Relaxed structures: Ni4ZnAl

In Ni4ZnAl, one Ni atom in 24 (next to 3 Al, 7 Ni and 2 Zn) was replaced by Co or Au. All runs used one cell of 36 atoms, in which the atoms and the lattice relaxed.

Ni4ZnAl (C2/m), relaxed in HSE06:
{"group": "C2/m", "cell": {"a": 8.454, "b": 2.638, "c": 6.629, "beta": 113.06}, "sites": [["Al", "2c", 0, 0, 0.5], ["Ni", "4i", 0.1623, 0.5, 0.3367], ["Ni", "4i", 0.1668, 0.5, 0.8274], ["Zn", "2a", 0, 0, 0]]}

Co substituting for Ni (next to 3 Al, 7 Ni and 2 Zn) in Ni4ZnAl (C2/m), 1 in 24, spin-polarized, relaxed in r2SCAN:
36
Lattice="1.4531 3.8937 6.2083 1.4531 -3.8937 6.2083 8.3977 0 0.0053" pbc="T T T"
Zn 0.005 0 0.018
Ni 2.328 0 1.046
Ni 8.868 -1.288 2.121
Ni 4.67 0 2.071
Ni 8.868 1.288 2.121
Al 2.852 -1.308 3.078
Al 6.966 0 3.085
Al 2.852 1.308 3.078
Ni 5.173 -1.301 4.136
Co 9.343 0 4.149
Ni 5.173 1.301 4.136
Ni 1.006 -2.585 4.151
Ni 1.006 2.585 4.151
Ni 3.278 0 5.137
Ni 3.317 -2.596 5.157
Ni 7.524 -1.294 5.151
Ni 7.524 1.294 5.151
Ni 3.317 2.596 5.157
Zn 5.652 -2.598 6.205
Zn 5.648 0 6.201
Zn 5.652 2.598 6.205
Zn 9.86 -1.309 6.258
Zn 9.86 1.309 6.258
Ni 7.983 -2.595 7.249
Ni 3.784 -1.294 7.248
Ni 3.784 1.294 7.248
Ni 7.983 2.595 7.249
Ni 7.99 0 7.255
Ni 6.129 -1.293 8.277
Ni 10.329 0 8.326
Ni 6.129 1.293 8.277
Al 8.476 -1.297 9.314
Al 4.286 0 9.305
Al 8.476 1.297 9.314
Ni 6.634 0 10.337
Ni 8.98 0 11.359

Co substituting for Ni (next to 3 Al, 7 Ni and 2 Zn) in Ni4ZnAl (C2/m), 1 in 24, spin-polarized, relaxed in PBEsol:
36
Lattice="1.4316 3.8782 6.2052 1.4316 -3.8782 6.2052 8.3601 0 -0.0149" pbc="T T T"
Zn 0.004 0 0.011
Ni 2.319 0 1.035
Ni 8.824 -1.28 2.097
Ni 4.648 0 2.059
Ni 8.824 1.28 2.097
Al 2.82 -1.294 3.085
Al 6.943 0 3.071
Al 2.82 1.294 3.085
Ni 0.98 -2.571 4.141
Ni 5.141 -1.291 4.126
Co 9.312 0 4.115
Ni 5.141 1.291 4.126
Ni 0.98 2.571 4.141
Ni 7.487 -1.281 5.128
Ni 3.261 0 5.147
Ni 7.487 1.281 5.128
Ni 3.29 -2.586 5.153
Ni 3.29 2.586 5.153
Zn 5.616 -2.585 6.192
Zn 9.795 -1.296 6.217
Zn 5.611 0 6.195
Zn 9.795 1.296 6.217
Zn 5.616 2.585 6.192
Ni 7.932 -2.58 7.229
Ni 3.748 -1.293 7.242
Ni 7.931 0 7.239
Ni 3.748 1.293 7.242
Ni 7.932 2.58 7.229
Ni 6.077 -1.291 8.27
Ni 10.261 0 8.292
Ni 6.077 1.291 8.27
Al 8.411 -1.291 9.295
Al 4.239 0 9.3
Al 8.411 1.291 9.295
Ni 6.576 0 10.327
Ni 8.914 0 11.342

Au substituting for Ni (next to 3 Al, 7 Ni and 2 Zn) in Ni4ZnAl (C2/m), 1 in 24, relaxed in r2SCAN:
36
Lattice="1.4658 3.9157 6.2417 1.4658 -3.9157 6.2417 8.4452 0 0.0114" pbc="T T T"
Ni 2.327 0 1.067
Ni 4.693 0 2.087
Al 2.918 -1.335 3.09
Al 6.999 0 3.12
Al 2.918 1.335 3.09
Ni 5.214 -1.323 4.155
Au 0.979 0 4.167
Ni 5.214 1.323 4.155
Ni 3.342 -2.615 5.194
Ni 7.499 -1.364 5.235
Ni 3.398 0 5.208
Ni 7.499 1.364 5.235
Ni 3.342 2.615 5.194
Zn 5.687 0 6.243
Zn 5.656 -2.621 6.261
Zn 1.485 -1.343 6.289
Zn 1.485 1.343 6.289
Zn 5.656 2.621 6.261
Ni 8.027 -2.622 7.307
Ni 3.818 -1.298 7.312
Ni 8.053 0 7.294
Ni 3.818 1.298 7.312
Ni 8.027 2.622 7.307
Ni 10.364 -2.579 8.297
Ni 6.192 -1.287 8.316
Ni 10.385 0 8.338
Ni 6.192 1.287 8.316
Ni 10.364 2.579 8.297
Al 8.535 -1.301 9.367
Al 4.337 0 9.362
Al 8.535 1.301 9.367
Ni 2.467 -1.255 10.382
Ni 6.684 0 10.396
Ni 2.467 1.255 10.382
Ni 9.011 0 11.444
Zn 11.366 0 12.488

Au substituting for Ni (next to 3 Al, 7 Ni and 2 Zn) in Ni4ZnAl (C2/m), 1 in 24, relaxed in PBEsol:
36
Lattice="1.4466 3.9045 6.2392 1.4466 -3.9045 6.2392 8.4136 0 -0.0071" pbc="T T T"
Ni 2.317 0 1.058
Ni 4.673 0 2.075
Al 2.898 -1.33 3.084
Al 6.964 0 3.103
Al 2.898 1.33 3.084
Ni 5.182 -1.318 4.146
Ni 5.182 1.318 4.146
Au 9.377 0 4.158
Ni 3.318 -2.607 5.19
Ni 7.461 -1.358 5.22
Ni 3.372 0 5.205
Ni 7.461 1.358 5.22
Ni 3.318 2.607 5.19
Zn 5.623 -2.613 6.248
Zn 5.654 0 6.232
Zn 5.623 2.613 6.248
Zn 1.465 -1.337 6.285
Zn 1.465 1.337 6.285
Ni 7.981 -2.614 7.287
Ni 3.79 -1.294 7.299
Ni 8.007 0 7.273
Ni 3.79 1.294 7.299
Ni 7.981 2.614 7.287
Ni 10.312 -2.572 8.276
Ni 6.153 -1.284 8.304
Ni 10.333 0 8.316
Ni 6.153 1.284 8.304
Ni 10.312 2.572 8.276
Al 8.483 -1.298 9.35
Al 8.483 1.298 9.35
Al 4.298 0 9.354
Ni 2.431 -1.253 10.382
Ni 6.633 0 10.385
Ni 2.431 1.253 10.382
Ni 8.953 0 11.428
Zn 11.297 0 12.467

Au substituting for Ni (next to 3 Al, 7 Ni and 2 Zn) in Ni4ZnAl (C2/m), 1 in 24, relaxed in HSE06:
36
Lattice="1.5606 3.9766 6.1705 1.5606 -3.9766 6.1705 8.5131 0 0.1236" pbc="T T T"
Ni 2.357 0 1.129
Ni 4.743 0 2.127
Al 3.008 -1.361 3.095
Al 3.008 1.361 3.095
Al 7.09 0 3.164
Au 1.059 0 4.114
Ni 5.332 -1.348 4.152
Ni 5.332 1.348 4.152
Ni 3.446 -2.661 5.157
Ni 7.631 -1.388 5.226
Ni 3.487 0 5.161
Ni 7.631 1.388 5.226
Ni 3.446 2.661 5.157
Zn 5.782 -2.663 6.246
Zn 1.589 -1.365 6.223
Zn 5.805 0 6.218
Zn 1.589 1.365 6.223
Zn 5.782 2.663 6.246
Ni 8.185 -2.662 7.316
Ni 3.94 -1.319 7.296
Ni 8.214 0 7.296
Ni 3.94 1.319 7.296
Ni 8.185 2.662 7.316
Ni 10.516 -2.626 8.33
Ni 6.332 -1.3 8.276
Ni 6.332 1.3 8.276
Ni 10.516 2.626 8.33
Ni 10.542 0 8.372
Al 8.718 -1.32 9.334
Al 4.503 0 9.295
Al 8.718 1.32 9.334
Ni 2.662 -1.29 10.249
Ni 2.662 1.29 10.249
Ni 6.901 0 10.325
Ni 9.24 0 11.36
Zn 11.622 0 12.453
